Crystal record: Ta4CN3 (R-3m)

Ta4CN3 was modelled from Nb4CN3 (R-3m; itself made from NbN by substitution) by replacing Nb by Ta.

The geometry is from PBEsol (VASP, 520 eV cutoff) under symmetry constraints. Values from the machine-learned potential PET-OMat-S follow a separate relaxation.

Computing times, on virtual CPUs of a shared server
Method | k-points | One run
PBEsol (VASP) | 13×13×13 | 3.9 min on 2 CPUs
PET-OMat-S | n/a | under 1 s on 1 CPU
One run is the wall time to compute the 8-atom cell from scratch, at fixed geometry with those k-points, plus any analysis of its bands, orbitals and charges, which differs between methods.

A machine-learned potential finds that this structure, once disturbed, distorts and gains at least 34 meV per atom. The density of states is a broadened average over interpolated bands, and can be 20% or more from the value at the Fermi level itself. The formation energy's elemental references include diamond-cubic C.

The crystal is trigonal (R-3m). Its primitive cell in JSON:
{"lattice_angstrom": [[0.0, 2.6964, 1.5568], [0.0, 0.0, -3.1135], [-10.1585, -0.8988, 1.5568]], "species": ["C", "N", "N", "N", "Ta", "Ta", "Ta", "Ta"], "fractional": [[0.5, 0.0, 0.5], [0.0, 0.0, 0.0], [0.7485, 0.4969, 0.2454], [0.2515, 0.5031, 0.7546], [0.3731, 0.7461, 0.1192], [0.1269, 0.2538, 0.3807], [0.8731, 0.7462, 0.6193], [0.6269, 0.2539, 0.8808]]}

Property | PBEsol | PET-OMat-S
Formation energy (eV/atom) | −0.985 | −0.863
Volume per atom (Å³) | 10.66 | 11.01
Bulk modulus (GPa) | n/a | 292
Density of states at E_F (states/eV per atom) | 0.36 | n/a

It has no band gap in PBEsol, and the states at the Fermi level are mainly Ta d.

At 0 K, PET-OMat-S finds it unstable, with imaginary vibration in a supercell of 32 atoms (down to 155i cm⁻¹).